Relaxed structures: TiPtS2Se2

In TiPtS2Se2, one Se atom in 8 (next to 1 Pt and 2 Ti) was replaced by Sb, Te or I. All runs used one cell of 24 atoms, in which the atoms and the lattice relaxed.

Sb substituting for Se (next to 1 Pt and 2 Ti) in TiPtS2Se2 (Pm), 1 in 8, relaxed in r2SCAN+rVV10:
24
Lattice="-5.9591 0 -5.9389 5.9962 0 -5.9896 5.9776 -7.004 -0.0253" pbc="T T T"
Ti -0.176 -0.043 -10.635
S 4.408 -5.253 -10.011
Se 7.559 -7.001 -8.953
Se 1.612 -3.504 -8.991
Pt 5.971 -5.253 -8.08
Pt 0.032 -1.777 -8.052
S 10.793 -6.947 -7.04
S -1.162 -3.559 -6.989
S 4.755 -3.472 -7.046
S -1.222 -0.03 -7.021
Sb 1.708 -5.253 -6.018
Se 7.363 -5.253 -6.01
Se 1.403 -1.84 -5.974
Se 7.381 -1.662 -5.999
Ti 5.815 -6.972 -4.782
Ti 5.815 -3.534 -4.782
Ti -0.195 -3.459 -4.671
S 4.331 -5.253 -4.155
S 4.382 -1.801 -4.009
S -1.596 -1.701 -3.983
Se 7.571 -7.002 -3.052
Se 1.563 -3.505 -2.963
Pt 6.007 -5.253 -2.193
Pt 0.013 -1.725 -2.088

Sb substituting for Se (next to 1 Pt and 2 Ti) in TiPtS2Se2 (Pm), 1 in 8, relaxed in rVV10:
24
Lattice="-5.8851 0 -6.051 5.8996 0 -6.0804 5.8923 -7.1413 -0.0147" pbc="T T T"
Ti -0.191 -0.059 -10.809
S 4.309 -5.356 -10.21
Se 7.483 -7.14 -9.1
Se 1.616 -3.576 -9.149
Pt 5.864 -5.356 -8.207
Pt 0.004 -1.808 -8.191
S 10.6 -7.084 -7.114
S -1.185 -3.628 -7.085
S 4.632 -3.549 -7.138
S -1.261 -0.022 -7.123
Sb 1.727 -5.356 -6.11
Se 7.288 -5.356 -6.091
Se 1.408 -1.842 -6.067
Se 7.301 -1.728 -6.082
Ti 5.716 -7.108 -4.842
Ti 5.716 -3.604 -4.842
Ti -0.198 -3.512 -4.744
S 4.209 -5.356 -4.243
S 4.269 -1.835 -4.095
S -1.624 -1.736 -4.08
Se 7.501 -7.136 -3.098
Se 1.584 -3.572 -3.02
Pt 5.903 -5.356 -2.219
Pt -0.004 -1.762 -2.125

Te substituting for Se (next to 1 Pt and 2 Ti) in TiPtS2Se2 (Pm), 1 in 8, relaxed in r2SCAN+rVV10:
24
Lattice="-5.967 0 -5.9321 5.9342 0 -5.9062 5.9506 -7.1173 0.013" pbc="T T T"
Ti -0.186 -0.051 -10.58
S 4.371 -5.338 -9.926
Se 1.547 -3.549 -8.903
Se 1.539 -0.004 -8.845
Pt 5.911 -5.338 -7.987
Pt -0.027 -1.785 -8.004
S -1.212 -3.585 -6.957
S 4.692 -3.546 -6.967
S -1.259 -0.013 -6.98
S 10.689 -7.091 -6.931
Te 1.57 -5.338 -5.933
Se 7.286 -5.338 -5.906
Se 7.284 -1.811 -5.902
Se 1.334 -1.747 -5.915
Ti 5.771 -7.1 -4.693
Ti 5.771 -3.576 -4.693
Ti -0.169 -3.507 -4.66
S 4.317 -5.338 -4.031
S -1.613 -1.751 -3.989
S 4.337 -1.808 -3.976
Se 1.563 -0.01 -2.984
Se 1.556 -3.555 -2.925
Pt 5.953 -5.338 -2.13
Pt -0.011 -1.774 -2.085

Te substituting for Se (next to 1 Pt and 2 Ti) in TiPtS2Se2 (Pm), 1 in 8, relaxed in rVV10:
24
Lattice="-5.9164 0 -6.0343 5.8752 0 -5.9993 5.8958 -7.2349 0.0175" pbc="T T T"
Ti -0.202 -0.055 -10.744
S 4.29 -5.426 -10.112
Se 1.57 -3.611 -9.06
Se 1.56 -0.006 -9
Pt 5.843 -5.426 -8.116
Pt -0.04 -1.816 -8.137
S -1.236 -3.644 -7.054
S 4.614 -3.605 -7.06
S -1.281 -0.013 -7.078
S 10.555 -7.208 -7.019
Te 1.59 -5.426 -6.025
Se 7.252 -5.426 -5.992
Se 1.355 -1.778 -6.003
Se 7.25 -1.84 -5.986
Ti 5.71 -7.218 -4.756
Ti 5.71 -3.634 -4.756
Ti -0.181 -3.563 -4.728
S 4.241 -5.426 -4.117
S -1.639 -1.779 -4.082
S 4.257 -1.838 -4.064
Se 1.58 -3.611 -2.984
Se 1.591 -0.007 -3.043
Pt 5.887 -5.426 -2.159
Pt -0.02 -1.802 -2.12

I substituting for Se (next to 1 Pt and 2 Ti) in TiPtS2Se2 (Pm), 1 in 8, relaxed in r2SCAN+rVV10:
24
Lattice="-6.0067 0 -5.9707 5.9227 0 -5.8871 5.9647 -7.1491 0.0418" pbc="T T T"
Ti -0.256 -0.142 -10.614
S 4.423 -5.362 -9.96
Se 1.494 -3.571 -8.945
Se 1.473 -0.025 -8.869
Pt 5.896 -5.362 -7.974
Pt -0.064 -1.797 -8.011
S -1.236 -3.608 -6.957
S -1.284 -0.014 -6.987
S 10.694 -7.116 -6.874
S 4.68 -3.56 -6.945
I 1.74 -5.362 -5.919
Se 7.263 -5.362 -5.883
Se 7.262 -1.838 -5.875
Se 1.297 -1.736 -5.917
Ti 5.746 -7.092 -4.663
Ti 5.746 -3.631 -4.663
Ti -0.214 -3.433 -4.685
S 4.244 -5.362 -3.98
S -1.642 -1.757 -3.969
S 4.323 -1.818 -3.928
Se 1.536 -0.003 -3.016
Se 1.515 -3.55 -2.94
Pt 5.954 -5.362 -2.137
Pt -0.022 -1.777 -2.082

I substituting for Se (next to 1 Pt and 2 Ti) in TiPtS2Se2 (Pm), 1 in 8, relaxed in rVV10:
24
Lattice="-5.9875 0 -6.0736 5.8828 0 -5.9676 5.9352 -7.2627 0.053" pbc="T T T"
Ti -0.289 -0.147 -10.768
S 4.354 -5.447 -10.13
Se 1.511 -3.634 -9.094
Se 1.484 -0.028 -9.018
Pt 5.846 -5.447 -8.09
Pt -0.082 -1.828 -8.136
S -1.31 -0.016 -7.075
S -1.271 -3.663 -7.048
S 4.625 -3.615 -7.022
S 10.6 -7.231 -6.942
I 1.751 -5.447 -6.015
Se 7.253 -5.447 -5.956
Se 1.314 -1.768 -5.998
Se 7.249 -1.863 -5.945
Ti 5.708 -7.206 -4.712
Ti 5.708 -3.688 -4.712
Ti -0.236 -3.485 -4.747
S -1.676 -1.781 -4.053
S 4.19 -5.447 -4.05
S 4.259 -1.851 -4
Se 7.498 -7.26 -3.021
Se 1.536 -3.604 -2.998
Pt 5.908 -5.447 -2.159
Pt -0.03 -1.803 -2.116
